Relaxed structures: MgNiIn5

One point defect at a time was put into MgNiIn5: Mg vacancy; Ni vacancy; In vacancy (11-fold site). The perfect cell has 28 atoms. Its lattice was held, and the atoms relaxed.

MgNiIn5 (P4/mmm), relaxed in r2SCAN:
{"group": "P4/mmm", "cell": {"a": 4.484, "c": 7.662}, "sites": [["In", "1c", 0.5, 0.5, 0], ["In", "4i", 0, 0.5, 0.3028], ["Mg", "1a", 0, 0, 0], ["Ni", "1b", 0, 0, 0.5]]}

MgNiIn5 (P4/mmm), relaxed in PBEsol:
{"group": "P4/mmm", "cell": {"a": 4.47, "c": 7.611}, "sites": [["In", "1c", 0.5, 0.5, 0], ["In", "4i", 0, 0.5, 0.3027], ["Mg", "1a", 0, 0, 0], ["Ni", "1b", 0, 0, 0.5]]}

A neutral Mg vacancy in MgNiIn5 (P4/mmm), 28-atom cell, relaxed in r2SCAN:
{"group": "I4/mmm", "cell": {"a": 8.969, "c": 15.323}, "sites": [["In", "8h", 0.2487, 0.2487, 0], ["In", "16n", 0, 0.2477, 0.1472], ["In", "16n", 0, 0.2491, 0.3458], ["Mg", "2b", 0, 0, 0.5], ["Mg", "4c", 0, 0.5, 0], ["Ni", "4d", 0, 0.5, 0.25], ["Ni", "4e", 0, 0, 0.2456]]}

A neutral Mg vacancy in MgNiIn5 (P4/mmm), 28-atom cell, relaxed in PBEsol:
{"group": "I4/mmm", "cell": {"a": 8.939, "c": 15.222}, "sites": [["In", "8h", 0.248, 0.248, 0], ["In", "16n", 0, 0.2476, 0.1477], ["In", "16n", 0, 0.2493, 0.3462], ["Mg", "2b", 0, 0, 0.5], ["Mg", "4c", 0, 0.5, 0], ["Ni", "4d", 0, 0.5, 0.25], ["Ni", "4e", 0, 0, 0.2464]]}

A neutral Ni vacancy in MgNiIn5 (P4/mmm), 28-atom cell, relaxed in r2SCAN:
{"group": "I4/mmm", "cell": {"a": 8.969, "c": 15.323}, "sites": [["In", "8f", 0.25, 0.25, 0.25], ["In", "16n", 0, 0.2475, 0.0971], ["In", "16n", 0, 0.2494, 0.4007], ["Mg", "4d", 0, 0.5, 0.25], ["Mg", "4e", 0, 0, 0.2437], ["Ni", "2b", 0, 0, 0.5], ["Ni", "4c", 0, 0.5, 0]]}

A neutral Ni vacancy in MgNiIn5 (P4/mmm), 28-atom cell, relaxed in PBEsol:
{"group": "I4/mmm", "cell": {"a": 8.939, "c": 15.222}, "sites": [["In", "8f", 0.25, 0.25, 0.25], ["In", "16n", 0, 0.2467, 0.0972], ["In", "16n", 0, 0.2497, 0.401], ["Mg", "4d", 0, 0.5, 0.25], ["Mg", "4e", 0, 0, 0.2462], ["Ni", "2b", 0, 0, 0.5], ["Ni", "4c", 0, 0.5, 0]]}

A neutral In vacancy (11-fold site) in MgNiIn5 (P4/mmm), 28-atom cell, relaxed in r2SCAN:
27
Lattice="0 8.9686 0 -8.9686 0 0 4.4843 4.4843 7.6616" pbc="T T T"
Mg -4.484 4.471 0.05
Mg 0 4.495 0.063
Mg -4.484 8.982 0.05
Mg 0 8.957 0.063
In -6.828 2.242 0.166
In -2.14 2.242 0.166
In 0 6.726 2.238
In -4.484 2.242 2.402
In -6.789 4.425 2.377
In -2.179 4.425 2.377
In -4.484 6.726 2.356
In -6.789 9.028 2.377
In -2.179 9.028 2.377
Ni -4.484 4.513 3.888
Ni 0 4.702 3.886
Ni 0 8.751 3.886
Ni -4.484 8.939 3.888
In 0 11.211 3.886
In -2.178 4.425 5.396
In 2.178 4.425 5.396
In -4.484 6.726 5.419
In -2.178 9.028 5.396
In 2.178 9.028 5.396
In -4.484 11.211 5.374
In 0 6.726 5.533
In -2.139 11.211 7.607
In 2.139 11.211 7.607

A neutral In vacancy (11-fold site) in MgNiIn5 (P4/mmm), 28-atom cell, relaxed in PBEsol:
27
Lattice="0 8.9391 0 -8.9391 0 0 4.4695 4.4695 7.6109" pbc="T T T"
Mg -4.47 4.486 0.022
Mg -4.47 8.923 0.022
In -6.788 2.235 0.146
In -2.151 2.235 0.146
Mg 0 4.454 0.09
Mg 0 8.955 0.09
In 0 6.704 2.233
In -4.47 6.704 2.345
In -4.47 2.235 2.375
In -6.76 4.406 2.362
In -2.179 4.406 2.362
In -6.76 9.003 2.362
In -2.179 9.003 2.362
Ni -4.47 4.494 3.86
Ni 0 4.689 3.862
Ni 0 8.72 3.862
Ni -4.47 8.915 3.86
In 0 11.174 3.867
In -4.47 11.174 5.344
In -2.181 4.407 5.36
In 2.181 4.407 5.36
In -4.47 6.704 5.375
In -2.181 9.001 5.36
In 2.181 9.001 5.36
In 0 6.704 5.491
In -2.153 11.174 7.576
In 2.153 11.174 7.576
